Relaxed structures: HfNCl

Sheets with different numbers of (0001) layers were taken from layered HfNCl, stacked as in the bulk. Indices refer to the conventional cell of the ordered crystal (R-3m). Each sheet stands free in vacuum, and its atoms and in-plane lattice relaxed.

A sheet of HfNCl (R-3m), 1 layer, relaxed in PBE+D3(BJ) (VASP):
6
Lattice="3.5638 0 0 -1.7819 3.0863 0 0 0 19.2013" pbc="T T F"
Cl 1.782 1.029 6.489
Hf 0 0 8.298
N 0 2.058 8.744
N 0 0 10.457
Hf 0 2.058 10.903
Cl 1.782 1.029 12.712

A sheet of HfNCl (R-3m), 2 layers, relaxed in PBE+D3(BJ) (VASP):
12
Lattice="3.564 0 0 -1.782 3.0865 0 0 0 28.3877" pbc="T T F"
Cl 1.782 1.029 6.484
Hf 0 0 8.293
N 0 2.058 8.739
N 0 0 10.451
Hf 0 2.058 10.897
Cl 1.782 1.029 12.697
Cl 0 0 15.69
Hf 0 2.058 17.491
N 1.782 1.029 17.937
N 0 2.058 19.649
Hf 1.782 1.029 20.095
Cl 0 0 21.903
